In2Ga2B4AsP7 (P1)

In2Ga2B4AsP7 was built from InGaB2As4 (Cm; itself made from GaAs by substitution) by replacing 87.5% of the As by P in an ordered pattern.

Method
We optimised the atoms and lattice with plane-wave PBEsol in VASP. We then ran the hybrid HSE06 (VASP) on the result. For comparison we relaxed it with the machine-learned potential MACE-MPA-0+D3(BJ).

Computing times, on virtual CPUs of a shared Intel Xeon server
Method | k-points | One run
PBEsol (VASP) | 4×4×4 | 3.3 min on 4 CPUs
r2SCAN (VASP) | 4×4×4 | 6.9 min on 4 CPUs
TASK (VASP) | 4×4×4 | 27 min on 4 CPUs
r2SCANh (VASP) | 2×2×2 | 3.7 min on 12 CPUs
HSE06 (VASP) | 2×2×2 | 4.2 min on 12 CPUs
MACE-MPA-0+D3(BJ) | n/a | 1 s on 1 CPU
One run is the wall time to compute the 16-atom cell from scratch, at fixed geometry with those k-points, plus any analysis of its bands, orbitals and charges, which differs between methods.

The formation energy's elemental references include orthorhombic P.

Properties
Band gap (eV): PBEsol gives 0.28, HSE06 gives 1.04
Formation energy (eV/atom): PBEsol gives −0.120, MACE-MPA-0+D3(BJ) gives −0.077
Volume per atom (Å³): PBEsol gives 16.65, MACE-MPA-0+D3(BJ) gives 16.50
Bulk modulus (GPa): MACE-MPA-0+D3(BJ) gives 95

The PBEsol gap is so narrow that the bands may be crossed or inverted.

Stability
At 0 K, MACE-MPA-0+D3(BJ) finds no imaginary vibration in a supercell of 64 atoms. Its PBEsol energy of mixing from InGaB2As4 and InGaB2P4 in the Cm structure is −6 meV/atom.

Structure
The crystal is triclinic, P1 (No. 1), with a = 6.180 Å, b = 7.097 Å, c = 7.331 Å, α = 61.1°, β = 74.6°, γ = 73.3°. Its sites are B (0.006, 0.010, 0.976), (0.992, 0.512, 0.981), (0.490, 0.753, 0.766), (0.491, 0.236, 0.767); Ga (0.516, 0.246, 0.248), (0.511, 0.752, 0.242); P (0.417, 0.909, 0.474), (0.417, 0.408, 0.474), (0.909, 0.206, 0.131), (0.907, 0.708, 0.132), (0.351, 0.955, 0.914), (0.825, 0.676, 0.739), (0.829, 0.171, 0.739); As (0.350, 0.454, 0.917); In (0.997, 0.002, 0.497), (0.993, 0.502, 0.499).